Relaxed structures: MoN

One point defect at a time was put into MoN: N vacancy (site 2 of 2); He interstitial. The perfect cell has 32 atoms. Its lattice was held, and the atoms relaxed.

A neutral N vacancy (site 2 of 2) in MoN (P63mc), 32-atom cell, relaxed in r2SCAN:
{"group": "P3m1", "cell": {"a": 5.734, "c": 11.284}, "sites": [["Mo", "1a", 0, 0, 0.2432], ["Mo", "1a", 0, 0, 0.4942], ["Mo", "1a", 0, 0, 0.7437], ["Mo", "1a", 0, 0, 0.9945], ["Mo", "3d", 0.0195, 0.5097, 0.9944], ["Mo", "3d", 0.0252, 0.5126, 0.4962], ["Mo", "3d", 0.5083, 0.0166, 0.2464], ["Mo", "3d", 0.5126, 0.0252, 0.7454], ["N", "1b", "1/3", "2/3", 0.3617], ["N", "1b", "1/3", "2/3", 0.8644], ["N", "1c", "2/3", "1/3", 0.61], ["N", "3d", 0.1665, 0.333, 0.1226], ["N", "3d", 0.1666, 0.3333, 0.6245], ["N", "3d", 0.3333, 0.1667, 0.3739], ["N", "3d", 0.3338, 0.1669, 0.8736]]}

A neutral He interstitial in MoN (P63mc), 32-atom cell, relaxed in r2SCAN:
{"group": "P3m1", "cell": {"a": 5.734, "c": 11.284}, "sites": [["He", "1b", "1/3", "2/3", 0.1837], ["Mo", "1a", 0, 0, 0.2435], ["Mo", "1a", 0, 0, 0.4944], ["Mo", "1a", 0, 0, 0.7448], ["Mo", "1a", 0, 0, 0.9911], ["Mo", "3d", 0.0283, 0.5141, 0.9967], ["Mo", "3d", 0.0294, 0.5147, 0.4987], ["Mo", "3d", 0.5142, 0.0284, 0.747], ["Mo", "3d", 0.5202, 0.0405, 0.2488], ["N", "1b", "1/3", "2/3", 0.3639], ["N", "1b", "1/3", "2/3", 0.8603], ["N", "1c", "2/3", "1/3", 0.11], ["N", "1c", "2/3", "1/3", 0.6107], ["N", "3d", 0.1561, 0.3122, 0.1177], ["N", "3d", 0.1667, 0.3333, 0.6256], ["N", "3d", 0.3351, 0.1676, 0.3753], ["N", "3d", 0.3364, 0.1682, 0.8735]]}

A neutral He interstitial in MoN (P63mc), 32-atom cell, relaxed in PBEsol:
{"group": "P3m1", "cell": {"a": 5.678, "c": 11.255}, "sites": [["He", "1b", "1/3", "2/3", 0.1822], ["Mo", "1a", 0, 0, 0.2436], ["Mo", "1a", 0, 0, 0.4942], ["Mo", "1a", 0, 0, 0.7445], ["Mo", "1a", 0, 0, 0.991], ["Mo", "3d", 0.0215, 0.5108, 0.9968], ["Mo", "3d", 0.0225, 0.5113, 0.4987], ["Mo", "3d", 0.5103, 0.0205, 0.747], ["Mo", "3d", 0.518, 0.036, 0.2492], ["N", "1b", "1/3", "2/3", 0.3646], ["N", "1b", "1/3", "2/3", 0.8628], ["N", "1c", "2/3", "1/3", 0.1122], ["N", "1c", "2/3", "1/3", 0.6132], ["N", "3d", 0.156, 0.3121, 0.1177], ["N", "3d", 0.1665, 0.333, 0.6245], ["N", "3d", 0.3348, 0.1674, 0.3748], ["N", "3d", 0.3364, 0.1682, 0.8726]]}

A neutral He interstitial in MoN (P63mc), 32-atom cell, relaxed in r2SCAN+rVV10:
{"group": "P3m1", "cell": {"a": 5.718, "c": 11.274}, "sites": [["He", "1b", "1/3", "2/3", 0.1835], ["Mo", "1a", 0, 0, 0.2437], ["Mo", "1a", 0, 0, 0.4945], ["Mo", "1a", 0, 0, 0.745], ["Mo", "1a", 0, 0, 0.9912], ["Mo", "3d", 0.0275, 0.5138, 0.9966], ["Mo", "3d", 0.0287, 0.5143, 0.4986], ["Mo", "3d", 0.5138, 0.0275, 0.7469], ["Mo", "3d", 0.5199, 0.0399, 0.2487], ["N", "1b", "1/3", "2/3", 0.3635], ["N", "1b", "1/3", "2/3", 0.8602], ["N", "1c", "2/3", "1/3", 0.1098], ["N", "1c", "2/3", "1/3", 0.6106], ["N", "3d", 0.1561, 0.3122, 0.118], ["N", "3d", 0.1667, 0.3334, 0.6256], ["N", "3d", 0.3353, 0.1677, 0.3754], ["N", "3d", 0.3364, 0.1682, 0.8736]]}
